Crystal record: SrBaPb2S6 (I-42m)

SrBaPb2S6 was modelled from SrCaSn2O6 (I-42m; itself made from SrTiO3 by substitution) by replacing Sn by Pb, then replacing O by S, then replacing Ca by Ba.

Method
PBEsol: plane-wave DFT (VASP), gave the structure
SevenNet-l3i5: machine-learned potential, relaxed for itself

Computing times, on virtual CPUs of a shared server
Method | k-points | One run
PBEsol (VASP) | 6×6×6 | 2.6 min on 2 CPUs
revTPSS (VASP) | 6×6×6 | 8.3 min on 2 CPUs
SevenNet-l3i5 | n/a | under 1 s on 1 CPU
One run is the wall time to compute the 10-atom cell from scratch, at fixed geometry with those k-points, plus any analysis of its bands, orbitals and charges, which differs between methods.

A machine-learned potential finds that this structure, once disturbed, distorts and gains at least 38 meV per atom. The density of states is a broadened average over interpolated bands, and can be 20% or more from the value at the Fermi level itself. The orbitals' densities at the program's own Fermi level add up to more than the PBEsol density of states. Two such values in three are over 10% too low, and some by half. The formation energy's elemental references include the S8 molecule.

Structure
The crystal is tetragonal (I-42m). Its primitive cell in fractional coordinates:
a, b, c = 7.605, 7.605, 7.605 Å; α, β, γ = 125.8°, 125.8°, 80.22°
S 0.6353 0.6353 0.7864
S 0.1511 0.3647 0
S 0.3647 0.1511 0
S 0.8489 0.8489 0.2136
S 0.5 0 0.5
S 0 0.5 0.5
Ba 0 0 0
Sr 0.5 0.5 0
Pb 0.75 0.25 0.5
Pb 0.25 0.75 0.5

Properties
Property | PBEsol | SevenNet-l3i5
Formation energy (eV/atom) | −0.944 | −0.932
Volume per atom (Å³) | 27.93 | 29.41
Density of states at E_F (states/eV per atom) | 0.05 | n/a

It has no band gap in PBEsol.

Stability
At 0 K, SevenNet-l3i5 finds it unstable, with imaginary vibration at the zone centre (down to 85i cm⁻¹).